Crystal record: Ag2AsSe3 (Imm2)

The starting structure is a calculated one from the Alexandria database (agm005753715).

Method
Structure relaxed by r2SCAN in our DFT code. Also run on that structure: the hybrid HSE06 (our DFT code). Relaxed separately: PBEsol (our DFT code) and the machine-learned potential PET-MAD-S 1.6.

Computing times, on virtual CPUs of a shared AMD EPYC server
Method | k-points | One run
r2SCAN (our DFT code) | 9×9×9 | 2.1 min on 2 CPUs
r2SCAN (VASP) | 9×9×9 | not given
PBEsol (our DFT code) | 9×9×9 | 2.1 min on 1 CPU
r2SCAN+D4 (our DFT code) | 9×9×9 | 2.2 min on 2 CPUs
HSE06 (our DFT code) | 9×9×9 | 2.4 min on 16 CPUs
PET-MAD-S 1.6 | n/a | under 1 s on 1 CPU
One run is the wall time to compute the 6-atom cell from scratch, at fixed geometry with those k-points, plus any analysis of its bands, orbitals and charges, which differs between methods.

HSE06 tends to make a metal's bands too wide and its moments too large, so a GGA is often nearer to measurement. The density of states is a broadened average over interpolated bands, and can be 20% or more from the value at the Fermi level itself.

Structure
data_Ag2AsSe3
_symmetry_space_group_name_H-M 'Imm2'
_symmetry_Int_Tables_number 44
_cell_length_a 4.593
_cell_length_b 12.051
_cell_length_c 5.612
_cell_angle_alpha 90
_cell_angle_beta 90
_cell_angle_gamma 90
loop_
_atom_site_label
_atom_site_fract_x
_atom_site_fract_y
_atom_site_fract_z
As1 0 0 0.0158
Se1 0 0.5 0.329
Se2 0 0.1582 0.2654
Ag1 0 0.342 0.9956

Stability
At 0 K, PET-MAD-S 1.6 finds no imaginary vibration in a supercell of 48 atoms.

Properties
Property | Method and value
Formation energy (eV/atom) | r2SCAN gives −0.108, PBEsol gives −0.032, PET-MAD-S 1.6 gives −0.131
Volume per atom (Å³) | r2SCAN gives 25.88, PBEsol gives 24.93, PET-MAD-S 1.6 gives 25.76
Bulk modulus (GPa) | PET-MAD-S 1.6 gives 43
Density of states at E_F (states/eV per atom) | r2SCAN gives 0.43, HSE06 gives 0.21, PBEsol gives 0.44

It has no band gap in r2SCAN, and the states at the Fermi level are mainly Se p and Ag d. It has none in HSE06 either.